SnZrGe2Se8 (Pmm2)

This crystal was built from HfZrTi2O8 (Pmm2; itself made from ZrO2 by substitution) by replacing Ti by Ge, then replacing Hf by Sn, then replacing O by Se.

We optimised the atoms and lattice with plane-wave PBE+D3(BJ) in VASP, keeping the symmetry. We then ran r2SCAN (VASP) on the result.

Computing times, on virtual CPUs of a shared server
Method | k-points | One run
PBE+D3(BJ) (VASP) | 7×8×3 | 2.9 min on 4 CPUs
r2SCAN (VASP) | 7×8×3 | 5.1 min on 6 CPUs
One run is the wall time to compute the 12-atom cell from scratch, at fixed geometry with those k-points, plus any analysis of its bands, orbitals and charges, which differs between methods.

The cell's proportions changed by 27% as it relaxed. A machine-learned potential finds that this structure, once disturbed, distorts and gains at least 47 meV per atom. The density of states is a broadened average over interpolated bands, and can be 20% or more from the value at the Fermi level itself.

The crystal is orthorhombic (Pmm2). Its primitive cell in JSON:
{"lattice_angstrom": [[5.3203, 0.0, 0.0], [0.0, 3.6819, 0.0], [0.0, 0.0, 14.6864]], "species": ["Se", "Se", "Se", "Se", "Se", "Se", "Se", "Se", "Ge", "Ge", "Zr", "Sn"], "fractional": [[0.0, 0.5, 0.1647], [0.0, 0.5, 0.4221], [0.5, 0.0, 0.3264], [0.5, 0.0, 0.0636], [0.0, 0.5, 0.6887], [0.0, 0.5, 0.9132], [0.5, 0.0, 0.8362], [0.5, 0.0, 0.5873], [0.0, 0.0, 0.0279], [0.5, 0.5, 0.7201], [0.5, 0.5, 0.2045], [0.0, 0.0, 0.5454]]}

Formation energy (eV/atom): PBE+D3(BJ) gives −0.365
Volume per atom (Å³): PBE+D3(BJ) gives 23.97
Density of states within 0.4 eV of E_F (states/eV per atom): PBE+D3(BJ) gives 0.46, r2SCAN gives 0.39

It has no band gap in PBE+D3(BJ), and the states at the Fermi level are mainly Se p.